Relaxed structures: La8SiSb5

One point defect at a time was put into La8SiSb5: Si-on-Sb antisite (site 1 of 2); La vacancy (9-fold site); N interstitial. The perfect cell has 28 atoms. Its lattice was held, and the atoms relaxed.

A neutral Si-on-Sb antisite (site 1 of 2) in La8SiSb5 (I-4), 28-atom cell, relaxed in r2SCAN:
{"group": "P-4", "cell": {"a": 9.637, "c": 9.711}, "sites": [["La", "4h", 0.0702, 0.1933, 0.3035], ["La", "4h", 0.0716, 0.3224, 0.9508], ["La", "4h", 0.1919, 0.5662, 0.5481], ["La", "4h", 0.3078, 0.5671, 0.204], ["Sb", "1a", 0, 0, 0], ["Sb", "4h", 0.1192, 0.2491, 0.6273], ["Sb", "4h", 0.2503, 0.6203, 0.8754], ["Si", "1d", 0.5, 0.5, 0.5], ["Si", "2g", 0, 0.5, 0.2484]]}

A neutral Si-on-Sb antisite (site 1 of 2) in La8SiSb5 (I-4), 28-atom cell, relaxed in PBEsol:
{"group": "P-4", "cell": {"a": 9.485, "c": 9.536}, "sites": [["La", "4h", 0.0712, 0.1909, 0.3021], ["La", "4h", 0.0718, 0.324, 0.9528], ["La", "4h", 0.1887, 0.5676, 0.5464], ["La", "4h", 0.3106, 0.5694, 0.2048], ["Sb", "1a", 0, 0, 0], ["Sb", "4h", 0.1182, 0.2493, 0.6277], ["Sb", "4h", 0.2512, 0.6204, 0.8749], ["Si", "1d", 0.5, 0.5, 0.5], ["Si", "2g", 0, 0.5, 0.2497]]}

A neutral La vacancy (9-fold site) in La8SiSb5 (I-4), 28-atom cell, relaxed in r2SCAN:
27
Lattice="9.6365 0 0 0 9.6365 0 0 0 9.7109" pbc="T T T"
La 9.004 2.817 0.172
Si 0.029 9.508 0.169
La 0.649 6.587 0.514
Sb 2.372 3.623 1.2
Sb 7.203 5.984 1.166
La 4.126 6.518 1.946
La 5.502 3.093 2.002
Sb 4.837 9.615 2.466
La 1.731 0.652 2.891
La 7.939 8.965 2.9
Sb 8.507 2.448 3.477
Sb 1.148 7.208 3.711
La 7.784 5.491 4.304
La 1.824 4.108 4.384
Si 4.824 4.783 4.876
La 4.073 7.782 5.386
La 5.761 1.856 5.497
Sb 2.557 1.223 6.05
Sb 7.114 8.383 6.031
La 0.53 8.278 6.819
Sb 0.012 4.964 7.227
La 3.111 4.18 7.769
La 6.505 5.482 7.755
Sb 3.615 7.258 8.534
Sb 5.888 2.41 8.614
La 2.961 0.662 9.243
La 6.711 8.979 9.177

A neutral La vacancy (9-fold site) in La8SiSb5 (I-4), 28-atom cell, relaxed in PBEsol:
27
Lattice="9.4846 0 0 0 9.4846 0 0 0 9.5358" pbc="T T T"
La 8.846 2.799 0.162
Si 0.026 9.359 0.174
La 0.66 6.465 0.499
Sb 7.102 5.867 1.131
Sb 2.328 3.57 1.173
La 4.064 6.403 1.93
La 5.411 3.058 1.985
Sb 4.767 9.465 2.432
La 1.699 0.649 2.828
La 7.829 8.804 2.842
Sb 8.378 2.41 3.422
Sb 1.13 7.091 3.647
La 7.676 5.424 4.229
La 1.782 4.032 4.307
Si 4.745 4.711 4.782
La 3.994 7.673 5.281
La 5.682 1.814 5.383
Sb 2.518 1.207 5.939
Sb 7.002 8.256 5.924
La 0.536 8.152 6.704
Sb 0.007 4.884 7.088
La 3.073 4.118 7.614
La 6.377 5.391 7.594
Sb 3.556 7.154 8.386
Sb 5.786 2.362 8.462
La 6.581 8.818 9.029
La 2.926 0.669 9.09

A neutral N interstitial in La8SiSb5 (I-4), 28-atom cell, relaxed in r2SCAN:
29
Lattice="9.6365 0 0 0 9.6365 0 0 0 9.7109" pbc="T T T"
La 8.985 2.803 0.519
La 0.612 6.879 0.477
Sb 2.388 3.668 1.136
N 9.002 9.5 1.072
Sb 7.232 5.946 1.241
La 5.473 3.146 1.915
La 4.103 6.564 1.896
Sb 4.763 0.032 2.408
La 1.533 0.568 2.62
La 7.868 8.981 3.018
Sb 1.144 7.152 3.644
Sb 8.405 2.477 3.662
La 1.847 4.078 4.292
La 7.738 5.508 4.369
Si 4.782 4.798 4.827
La 4.128 7.756 5.314
La 5.481 1.87 5.365
Sb 2.423 1.122 5.91
Sb 7.185 8.473 6.139
La 9.013 1.734 6.725
La 0.701 7.88 6.779
Sb 0.042 4.798 7.271
La 3.153 4.167 7.704
La 6.614 5.55 7.848
Sb 6.094 2.416 8.499
Sb 3.707 7.223 8.477
La 3.212 0.689 9.084
Si 0.307 0.117 9.287
La 6.976 9.013 9.307

A neutral N interstitial in La8SiSb5 (I-4), 28-atom cell, relaxed in PBEsol:
29
Lattice="9.4846 0 0 0 9.4846 0 0 0 9.5358" pbc="T T T"
La 8.823 2.768 0.499
La 0.617 6.751 0.467
Sb 2.333 3.624 1.111
N 8.873 9.358 1.055
Sb 7.14 5.832 1.202
La 5.381 3.101 1.893
La 4.06 6.433 1.889
Sb 4.678 0.027 2.367
La 1.49 0.574 2.58
La 7.743 8.819 2.984
Sb 8.272 2.441 3.589
Sb 1.137 7.038 3.571
La 1.803 4.006 4.229
La 7.642 5.44 4.302
Si 4.717 4.727 4.745
La 4.051 7.654 5.214
La 5.411 1.823 5.258
Sb 2.382 1.107 5.795
Sb 7.074 8.335 6.056
La 8.852 1.708 6.596
La 0.722 7.771 6.638
Sb 0.036 4.734 7.154
La 3.109 4.1 7.554
La 6.475 5.441 7.668
Sb 5.993 2.365 8.347
Sb 3.654 7.128 8.344
La 3.179 0.711 8.916
Si 0.304 0.113 9.08
La 6.834 8.855 9.168
